Monoclinic Hg4ZnCdTe6 from first principles

This crystal was derived from Hg2ZnTe3 (C2; itself made from HgTe by substitution) by replacing 50% of the Zn by Cd in an ordered pattern.

How was it computed?
VASP relaxed the cell in PBEsol, with PBE PAW potentials (Zn, Cd, Te, Hg), a 450 eV cutoff, Gaussian smearing of 0.02 eV. That geometry also served for the hybrid PBE0@PBE (GPAW).

Computing times, on virtual CPUs of a shared server
Method | k-points | One run
PBEsol (VASP) | 6×4×6 | not given
PBE0@PBE (GPAW) | 3×2×3 | 14 min on 4 CPUs
One run is the wall time to compute the 12-atom cell from scratch, at fixed geometry with those k-points, plus any analysis of its bands, orbitals and charges, which differs between methods.

Spin-orbit coupling is left out of the properties listed below, though the crystal holds Hg and Te. A review of the runs doubts the band gap from PBE0@PBE (GPAW), as the k-points may have missed a band edge, or a crossing of bands.

Where are the atoms?
data_Hg4ZnCdTe6
_symmetry_space_group_name_H-M 'C2'
_symmetry_Int_Tables_number 5
_cell_length_a 21.324
_cell_length_b 4.56
_cell_length_c 7.641
_cell_angle_alpha 90
_cell_angle_beta 108.69
_cell_angle_gamma 90
loop_
_atom_site_label
_atom_site_fract_x
_atom_site_fract_y
_atom_site_fract_z
Cd1 0 0.9113 0.5
Zn1 0 0.4232 0
Te1 0.2521 0.4415 0.2537
Te2 0.4215 0.2449 0.1443
Te3 0.0779 0.2624 0.3293
Hg1 0.3343 0.813 0.1511
Hg2 0.3337 0.321 0.6588

Zn has 4 Te at 2.64 to 2.71 Å; Cd has 4 Te at 2.80 to 2.90 Å.

What does the calculation predict?
Property | PBEsol | PBE0@PBE
Band gap (eV) | 0.40 | 1.39
Formation energy (eV/atom) | −0.162 | n/a
Volume per atom (Å³) | 29.33 | n/a
Harmonic-mean hole mass (m_e) | 0.43 | n/a

In PBEsol the gap is indirect; the valence edge is mainly Te p. The machine-learned potential SevenNet-0 has no result, as it relaxes the crystal to another structure.